Relaxed structures: V3Ta5

Biaxial strain was applied to V3Ta5 in the (001) plane. Positive strain is tensile. The atoms and the rest of the lattice relaxed, so that the only stress is the imposed one.

V3Ta5 (P4/mmm), -1% biaxial strain in the (001) plane, relaxed in r2SCAN (VASP):
{"group": "P4/mmm", "cell": {"a": 3.155, "c": 13.026}, "sites": [["Ta", "1b", 0, 0, 0.5], ["Ta", "2g", 0, 0, 0.2593], ["Ta", "2h", 0.5, 0.5, 0.12], ["V", "1a", 0, 0, 0], ["V", "2h", 0.5, 0.5, 0.3773]]}

V3Ta5 (P4/mmm), -1% biaxial strain in the (001) plane, relaxed in PBEsol (Quantum ESPRESSO):
{"group": "P4/mmm", "cell": {"a": 3.126, "c": 12.886}, "sites": [["Ta", "1b", 0, 0, 0.5], ["Ta", "2g", 0, 0, 0.2589], ["Ta", "2h", 0.5, 0.5, 0.1203], ["V", "1a", 0, 0, 0], ["V", "2h", 0.5, 0.5, 0.3773]]}

V3Ta5 (P4/mmm), +1% biaxial strain in the (001) plane, relaxed in r2SCAN (VASP):
{"group": "P4/mmm", "cell": {"a": 3.219, "c": 12.742}, "sites": [["Ta", "1b", 0, 0, 0.5], ["Ta", "2g", 0, 0, 0.2585], ["Ta", "2h", 0.5, 0.5, 0.1207], ["V", "1a", 0, 0, 0], ["V", "2h", 0.5, 0.5, 0.3776]]}

V3Ta5 (P4/mmm), +1% biaxial strain in the (001) plane, relaxed in PBEsol (Quantum ESPRESSO):
{"group": "P4/mmm", "cell": {"a": 3.19, "c": 12.621}, "sites": [["Ta", "1b", 0, 0, 0.5], ["Ta", "2g", 0, 0, 0.258], ["Ta", "2h", 0.5, 0.5, 0.1209], ["V", "1a", 0, 0, 0], ["V", "2h", 0.5, 0.5, 0.3774]]}

V3Ta5 (P4/mmm), +2% biaxial strain in the (001) plane, relaxed in r2SCAN (VASP):
{"group": "P4/mmm", "cell": {"a": 3.25, "c": 12.585}, "sites": [["Ta", "1b", 0, 0, 0.5], ["Ta", "2g", 0, 0, 0.2582], ["Ta", "2h", 0.5, 0.5, 0.121], ["V", "1a", 0, 0, 0], ["V", "2h", 0.5, 0.5, 0.3778]]}

V3Ta5 (P4/mmm), +2% biaxial strain in the (001) plane, relaxed in PBEsol (Quantum ESPRESSO):
{"group": "P4/mmm", "cell": {"a": 3.221, "c": 12.475}, "sites": [["Ta", "1b", 0, 0, 0.5], ["Ta", "2g", 0, 0, 0.2577], ["Ta", "2h", 0.5, 0.5, 0.1212], ["V", "1a", 0, 0, 0], ["V", "2h", 0.5, 0.5, 0.3776]]}

V3Ta5 (P4/mmm), +2% biaxial strain in the (001) plane, other dimensions held, relaxed in r2SCAN (VASP):
{"group": "P4/mmm", "cell": {"a": 3.25, "c": 12.881}, "sites": [["Ta", "1b", 0, 0, 0.5], ["Ta", "2g", 0, 0, 0.2585], ["Ta", "2h", 0.5, 0.5, 0.1207], ["V", "1a", 0, 0, 0], ["V", "2h", 0.5, 0.5, 0.3776]]}

V3Ta5 (P4/mmm), +2% biaxial strain in the (001) plane, other dimensions held, relaxed in PBEsol (Quantum ESPRESSO):
{"group": "P4/mmm", "cell": {"a": 3.221, "c": 12.752}, "sites": [["Ta", "1b", 0, 0, 0.5], ["Ta", "2g", 0, 0, 0.258], ["Ta", "2h", 0.5, 0.5, 0.121], ["V", "1a", 0, 0, 0], ["V", "2h", 0.5, 0.5, 0.3774]]}
